Relaxed structures: NiMnSb

Biaxial strain was applied to NiMnSb in the (001) plane. Positive strain is tensile. The atoms and the rest of the lattice relaxed, so that the only stress is the imposed one.

NiMnSb (F-43m), +0.75% biaxial strain in the (001) plane, spin-polarized, relaxed in PBEsol (VASP):
{"group": "I-4m2", "cell": {"a": 4.146, "c": 5.777}, "sites": [["Mn", "2d", 0, 0.5, 0.75], ["Ni", "2a", 0, 0, 0], ["Sb", "2c", 0, 0.5, 0.25]]}

NiMnSb (F-43m), +0.75% biaxial strain in the (001) plane, spin-polarized, relaxed in LDA (SIESTA):
{"group": "I-4m2", "cell": {"a": 4.107, "c": 5.723}, "sites": [["Mn", "2c", 0, 0.5, 0.25], ["Ni", "2a", 0, 0, 0], ["Sb", "2d", 0, 0.5, 0.75]]}

NiMnSb (F-43m), +1.5% biaxial strain in the (001) plane, spin-polarized, relaxed in PBEsol (VASP):
{"group": "I-4m2", "cell": {"a": 4.177, "c": 5.737}, "sites": [["Mn", "2c", 0, 0.5, 0.25], ["Ni", "2a", 0, 0, 0], ["Sb", "2d", 0, 0.5, 0.75]]}

NiMnSb (F-43m), +1.5% biaxial strain in the (001) plane, spin-polarized, relaxed in LDA (SIESTA):
{"group": "I-4m2", "cell": {"a": 4.138, "c": 5.683}, "sites": [["Mn", "2c", 0, 0.5, 0.25], ["Ni", "2a", 0, 0, 0], ["Sb", "2d", 0, 0.5, 0.75]]}

NiMnSb (F-43m), +2.25% biaxial strain in the (001) plane, spin-polarized, relaxed in PBEsol (VASP):
{"group": "I-4m2", "cell": {"a": 4.208, "c": 5.7}, "sites": [["Mn", "2c", 0, 0.5, 0.25], ["Ni", "2a", 0, 0, 0], ["Sb", "2d", 0, 0.5, 0.75]]}

NiMnSb (F-43m), +2.25% biaxial strain in the (001) plane, spin-polarized, relaxed in LDA (GPAW):
{"group": "I-4m2", "cell": {"a": 4.153, "c": 5.622}, "sites": [["Mn", "2c", 0, 0.5, 0.25], ["Ni", "2a", 0, 0, 0], ["Sb", "2d", 0, 0.5, 0.75]]}

NiMnSb (F-43m), +2.25% biaxial strain in the (001) plane, other dimensions held, spin-polarized, relaxed in PBEsol (VASP):
{"group": "I-4m2", "cell": {"a": 4.208, "c": 5.819}, "sites": [["Mn", "2c", 0, 0.5, 0.25], ["Ni", "2a", 0, 0, 0], ["Sb", "2d", 0, 0.5, 0.75]]}

NiMnSb (F-43m), +2.25% biaxial strain in the (001) plane, other dimensions held, spin-polarized, relaxed in LDA (SIESTA):
{"group": "I-4m2", "cell": {"a": 4.168, "c": 5.765}, "sites": [["Mn", "2c", 0, 0.5, 0.25], ["Ni", "2a", 0, 0, 0], ["Sb", "2d", 0, 0.5, 0.75]]}
